Crystal record: KInI3 (R3)

This crystal was modelled from KInCl3 (R3) by replacing Cl by I.

How was it computed?
HSE06: hybrid DFT (our DFT code), gave the structure
G0W0@r2SCAN: many-body GW (VASP), at the HSE06 geometry
r2SCAN: meta-GGA DFT (our DFT code), relaxed for itself

Computing times, on virtual CPUs of a shared AMD EPYC server
Method | k-points | One run
HSE06 (our DFT code) | 4×4×4 | 79 s on 6 CPUs
r2SCAN (our DFT code) | 4×4×4 | 98 s on 1 CPU
r2SCAN+D3(BJ) (VASP) | 4×4×4 | not given
TASK (GPAW) | 4×4×4 | not given
r2SCAN0 (VASP) | 2×2×2 | not given
G0W0@r2SCAN (VASP) | 2×2×2 | not given
evGW0@r2SCAN (VASP) | 2×2×2 | not given
One run is the wall time to compute the 10-atom cell from scratch, at fixed geometry with those k-points, plus any analysis of its bands, orbitals and charges, which differs between methods.

The G0W0@r2SCAN gap is rough, as its basis and k-mesh aren't fully converged. Spin-orbit coupling is left out of the properties listed below, though the crystal holds I. The formation energy's elemental references include the I2 molecule.

Where are the atoms?
The crystal is trigonal, R3 (No. 146, hexagonal axes), with a = 8.538 Å, c = 21.766 Å. Its sites are I 9b (0.3582, 0.2772, 0.1100), 9b (0.0810, 0.3688, 0.2865); K 3a (0, 0, 0.0010), 3a (0, 0, 0.4917); In 3a (0, 0, 0.2083), 3a (0, 0, 0.7018).

What does the calculation predict?
Property | HSE06 | G0W0@r2SCAN | r2SCAN
Band gap (eV) | 1.44 | 2.11 | 0.85
Formation energy (eV/atom) | −1.060 | n/a | −1.163
Volume per atom (Å³) | 45.80 | n/a | 44.86
Harmonic-mean electron mass (m_e) | 0.429 | n/a | 0.392
Harmonic-mean hole mass (m_e) | 0.78 | n/a | 0.86

In HSE06 the gap is indirect. The self-consistent evGW0@r2SCAN in the program VASP gives a band gap of 2.26 eV. LDA in our DFT code disagrees on the volume per atom, giving 40.17 Å³.

What is known of its stability?
At 0 K, PBEsol in our DFT code finds no imaginary vibration at the zone centre.